Relaxed structures: Cs2NaYCl6

In Cs2NaYCl6, every Cl atom was replaced by F or Br. Each began in the structure of Cs2NaYCl6, and the atoms and the lattice relaxed within its symmetry.

Cs2NaYCl6 (Fm-3m), relaxed in r2SCAN (VASP):
{"group": "Fm-3m", "cell": {"a": 10.734}, "sites": [["Cl", "24e", 0, 0, 0.2448], ["Cs", "8c", 0.25, 0.25, 0.25], ["Na", "4b", 0, 0, 0.5], ["Y", "4a", 0, 0, 0]]}

Cs2NaYCl6 (Fm-3m), relaxed in WC (GPAW):
{"group": "Fm-3m", "cell": {"a": 10.671}, "sites": [["Cl", "24e", 0, 0, 0.2439], ["Cs", "8c", 0.25, 0.25, 0.25], ["Na", "4b", 0, 0, 0.5], ["Y", "4a", 0, 0, 0]]}

Cs2NaYF6 (Fm-3m), relaxed in r2SCAN (VASP):
{"group": "Fm-3m", "cell": {"a": 9.012}, "sites": [["Cs", "8c", 0.25, 0.25, 0.25], ["F", "24e", 0, 0, 0.2416], ["Na", "4b", 0, 0, 0.5], ["Y", "4a", 0, 0, 0]]}

Cs2NaYF6 (Fm-3m), relaxed in WC (GPAW):
{"group": "Fm-3m", "cell": {"a": 9.009}, "sites": [["Cs", "8c", 0.25, 0.25, 0.25], ["F", "24e", 0, 0, 0.2398], ["Na", "4b", 0, 0, 0.5], ["Y", "4a", 0, 0, 0]]}

Cs2NaYBr6 (Fm-3m), relaxed in r2SCAN (VASP):
{"group": "Fm-3m", "cell": {"a": 11.33}, "sites": [["Br", "24e", 0, 0, 0.2454], ["Cs", "8c", 0.25, 0.25, 0.25], ["Na", "4b", 0, 0, 0.5], ["Y", "4a", 0, 0, 0]]}

Cs2NaYBr6 (Fm-3m), relaxed in WC (GPAW):
{"group": "Fm-3m", "cell": {"a": 11.247}, "sites": [["Br", "24e", 0, 0, 0.2448], ["Cs", "8c", 0.25, 0.25, 0.25], ["Na", "4b", 0, 0, 0.5], ["Y", "4a", 0, 0, 0]]}

Cs2NaYBr6 (Fm-3m), held on the lattice of Cs2NaYCl6, relaxed in r2SCAN (VASP):
{"group": "Fm-3m", "cell": {"a": 10.734}, "sites": [["Br", "24e", 0, 0, 0.2514], ["Cs", "8c", 0.25, 0.25, 0.25], ["Na", "4b", 0, 0, 0.5], ["Y", "4a", 0, 0, 0]]}

Cs2NaYBr6 (Fm-3m), held on the lattice of Cs2NaYCl6, relaxed in PBEsol (Quantum ESPRESSO):
{"group": "Fm-3m", "cell": {"a": 10.656}, "sites": [["Br", "24e", 0, 0, 0.2511], ["Cs", "8c", 0.25, 0.25, 0.25], ["Na", "4b", 0, 0, 0.5], ["Y", "4a", 0, 0, 0]]}

Cs2NaYBr6 (Fm-3m), held on the lattice of Cs2NaYCl6, relaxed in WC (GPAW):
{"group": "Fm-3m", "cell": {"a": 10.671}, "sites": [["Br", "24e", 0, 0, 0.2509], ["Cs", "8c", 0.25, 0.25, 0.25], ["Na", "4b", 0, 0, 0.5], ["Y", "4a", 0, 0, 0]]}
